Computed properties of Pd6Cu6In2Sn (C2/m)

Pd6Cu6In2Sn was modelled from Pd2Cu2Sn (C2/m) by replacing 66.7% of the Sn by In in an ordered pattern.

How was it computed?
VASP relaxed the cell in r2SCAN, with PBE PAW potentials (Cu, Pd, In_d, Sn_d), a 500 eV cutoff, Gaussian smearing of 0.1 eV. A copy was also relaxed with PBEsol (VASP) and the machine-learned potential PET-MAD-S 1.6.

Computing times, on virtual CPUs of a shared Intel Xeon server
Method | k-points | One run
r2SCAN (VASP) | 6×6×6 | 8.7 min on 16 CPUs
PBEsol (VASP) | 6×6×6 | 3.7 min on 8 CPUs
PET-MAD-S 1.6 | n/a | under 1 s on 1 CPU
One run is the wall time to compute the 15-atom cell from scratch, at fixed geometry with those k-points, plus any analysis of its bands, orbitals and charges, which differs between methods.

The density of states is a broadened average over interpolated bands, and can be 20% or more from the value at the Fermi level itself.

Where are the atoms?
The crystal is monoclinic (C2/m). Its primitive cell in POSCAR format:
Pd6Cu6In2Sn
1.0
0 4.0618 4.4918
0 -4.4261 4.1696
5.994 4.244 0.1611
Cu Pd In Sn
6 6 2 1
Direct
0.4086 0.1859 0.9985
0.7394 0.856 0.3333
0.0738 0.5207 0.6682
0.5929 0.8126 0.9985
0.9273 0.4773 0.3333
0.2581 0.1474 0.6682
0.7909 0.4162 0.0011
0.1271 0.0784 0.3333
0.4586 0.7484 0.6656
0.208 0.5849 0.0011
0.5396 0.2549 0.3333
0.8758 0.9171 0.6656
0.9994 0.0006 0.0013
0.6673 0.3327 0.6654
0.3333 0.6667 0.3333

What does the calculation predict?
Property | r2SCAN | PBEsol | PET-MAD-S 1.6
Formation energy (eV/atom) | −0.258 | −0.257 | −0.246
Volume per atom (Å³) | 14.71 | 14.40 | 14.72
Bulk modulus (GPa) | n/a | n/a | 123
Density of states within 0.4 eV of E_F (states/eV per atom) | 0.36 | 0.38 | n/a

It has no band gap in r2SCAN, and the states at the Fermi level are mainly Pd d and Cu d.

What is known of its stability?
At 0 K, PET-MAD-S 1.6 finds no imaginary vibration in a supercell of 60 atoms.